Relaxed structures: CsHSe

Films of CsHSe with (11-20) faces were cut to different thicknesses. Each has the bulk's composition, and bare surfaces. Indices refer to the conventional cell of the ordered crystal (R3m). The in-plane lattice was held at the bulk's, and all atoms relaxed.

CsHSe (R3m), relaxed in LDA (SIESTA) (doubtful: it relaxed to a cell whose proportions differ from the given one's by over 8%):
{"group": "R3m", "cell": {"a": 5.568, "c": 9.8}, "sites": [["Cs", "3a", 0, 0, 0.0407], ["H", "3a", 0, 0, 0.6927], ["Se", "3a", 0, 0, 0.539]]}

The (11-20) surface of CsHSe (R3m), 8.4 Å film, relaxed in PBEsol (our DFT code):
9
Lattice="4.815 0.0001 0 -1.7177 7.1894 0 0 0 18.6085" pbc="T T F"
H -0.529 7.154 5.984
Cs 1.294 3.685 6.644
Se 2.479 0.199 6.674
Cs -0.008 0.038 9.304
H 2.858 2.45 9.304
Se 3.704 3.67 9.304
Se 2.479 0.199 11.934
Cs 1.294 3.685 11.965
H -0.529 7.154 12.624

The (11-20) surface of CsHSe (R3m), 8.4 Å film, relaxed in r2SCAN (our DFT code):
9
Lattice="4.8991 -0.0096 0 -1.7622 7.3213 0 0 0 18.6085" pbc="T T F"
H -0.513 7.262 5.94
Se 2.536 0.195 6.605
Cs 1.268 3.733 6.579
Cs 0.005 0.056 9.304
H 2.894 2.536 9.304
Se 3.734 3.741 9.304
Se 2.536 0.195 12.003
Cs 1.268 3.733 12.029
H -0.513 7.262 12.668

The (11-20) surface of CsHSe (R3m), 8.4 Å film, relaxed in LDA (SIESTA):
9
Lattice="4.5795 -0.1825 0 -1.9064 6.9553 0 0 0 18.6085" pbc="T T F"
H 1.272 0 5.913
Cs 0.837 3.4 6.643
Se 2.552 0.181 6.688
Cs 0.118 0.038 9.304
H 2.523 2.051 9.304
Se 3.185 3.403 9.304
Se 2.552 0.181 11.921
Cs 0.837 3.4 11.965
H 1.272 0 12.696

The (11-20) surface of CsHSe (R3m), 11.2 Å film, relaxed in PBEsol (our DFT code):
12
Lattice="4.815 0.0001 0 -1.7177 7.1894 0 0 0 21.4128" pbc="T T F"
H 1.084 0.201 6.224
Cs 1.276 3.903 6.621
Se 2.443 0.422 6.777
H 3.028 2.4 8.554
Se 3.744 3.546 9.2
Cs 3.024 7.152 9.432
Cs 1.475 3.557 11.981
Se 0.478 7.141 12.213
H -0.238 5.995 12.859
Se -0.823 4.016 14.636
Cs 4.542 0.309 14.791
H 2.632 3.796 15.189

The (11-20) surface of CsHSe (R3m), 11.2 Å film, relaxed in LDA (SIESTA):
12
Lattice="4.5795 -0.1825 0 -1.9064 6.9553 0 0 0 21.4128" pbc="T T F"
H 0.994 0.227 6.187
Cs 1.044 3.701 6.646
Se 2.387 0.359 6.754
H 2.779 2.09 8.417
Se 3.411 3.233 9.226
Cs 2.602 6.728 9.456
Cs 1.265 3.341 11.957
Se 0.168 6.802 12.187
H -0.464 5.659 12.996
Se -0.856 3.928 14.658
Cs 4.287 0.132 14.767
H 2.331 3.613 15.226

The (11-20) surface of CsHSe (R3m), 14.0 Å film, relaxed in PBEsol (our DFT code):
15
Lattice="4.815 0.0001 0 -1.7177 7.1894 0 0 0 24.217" pbc="T T F"
H 1.196 0.319 6.093
Se 2.519 0.546 6.725
Cs 1.203 3.979 6.705
H 2.969 2.496 8.655
Cs 0 0.077 9.34
Se 3.669 3.64 9.316
Cs 1.322 3.43 12.109
H -0.51 6.081 12.109
Se 0.621 7.042 12.109
Cs 0 0.077 14.877
Se 3.669 3.64 14.901
H 2.969 2.496 15.562
Se 2.519 0.546 17.492
Cs 1.203 3.979 17.512
H 1.196 0.319 18.124

The (11-20) surface of CsHSe (R3m), 14.0 Å film, relaxed in r2SCAN (our DFT code):
15
Lattice="4.8991 -0.0096 0 -1.7622 7.3213 0 0 0 24.217" pbc="T T F"
H 1.209 0.051 5.91
Cs 1.337 3.891 6.526
Se 2.499 0.329 6.555
H 2.873 2.686 9.108
Cs 4.851 0.126 9.243
Se 3.827 3.796 9.257
Se 2.365 0.068 12.109
Cs 1.408 3.718 12.109
H -0.508 6.427 12.109
Cs 4.851 0.126 14.974
Se 3.827 3.796 14.96
H 2.873 2.686 15.109
Se 2.499 0.329 17.662
Cs 1.337 3.891 17.691
H 1.209 0.051 18.307

The (11-20) surface of CsHSe (R3m), 14.0 Å film, relaxed in LDA (SIESTA):
15
Lattice="4.5795 -0.1825 0 -1.9064 6.9553 0 0 0 24.217" pbc="T T F"
H 1.254 0.384 6.016
Se 2.6 0.494 6.686
Cs 0.79 3.723 6.754
H 2.689 2.155 8.451
Cs 0.156 0.118 9.363
Se 3.139 3.318 9.353
Cs 0.878 3.16 12.109
H -0.729 5.839 12.109
Se 0.474 6.746 12.109
Cs 0.156 0.118 14.854
Se 3.139 3.318 14.864
H 2.689 2.155 15.766
Se 2.6 0.494 17.531
Cs 0.79 3.723 17.463
H 1.254 0.384 18.201

The (11-20) surface of CsHSe (R3m), 16.8 Å film, relaxed in PBEsol (our DFT code):
18
Lattice="4.815 0.0001 0 -1.7177 7.1894 0 0 0 27.0213" pbc="T T F"
H 1.133 0.341 6.222
Cs 1.27 4.066 6.648
Se 2.488 0.6 6.77
H 3.015 2.565 8.593
Se 3.732 3.712 9.235
Cs -0.021 0.134 9.421
Cs 1.389 3.538 12.005
Se 0.568 7.137 12.226
H -0.531 6.141 12.268
H 2.735 2.546 14.753
Se 3.834 3.543 14.795
Cs 2.938 7.133 15.016
Cs 1.528 3.729 17.6
Se 2.183 0.117 17.786
H -0.251 6.159 18.429
Se -0.778 4.195 20.251
Cs 4.537 0.471 20.373
H 2.681 3.936 20.799

The (11-20) surface of CsHSe (R3m), 16.8 Å film, relaxed in r2SCAN (our DFT code):
18
Lattice="4.8991 -0.0096 0 -1.7622 7.3213 0 0 0 27.0213" pbc="T T F"
H 1.181 0.058 5.91
Se 2.48 0.338 6.536
Cs 1.371 3.918 6.491
H 2.894 2.729 9.093
Cs 4.836 0.159 9.226
Se 3.853 3.835 9.217
Se 2.34 0.114 12.1
Cs 1.441 3.772 12.069
H -0.519 6.457 12.096
H 2.811 2.792 14.925
Se 3.908 3.77 14.921
Cs 4.772 0.107 14.952
Se 2.284 0.179 17.805
Cs 1.506 3.824 17.795
H -0.437 6.395 17.929
Cs 4.702 0.252 20.53
Se -0.851 4.004 20.486
H 2.749 3.714 21.111
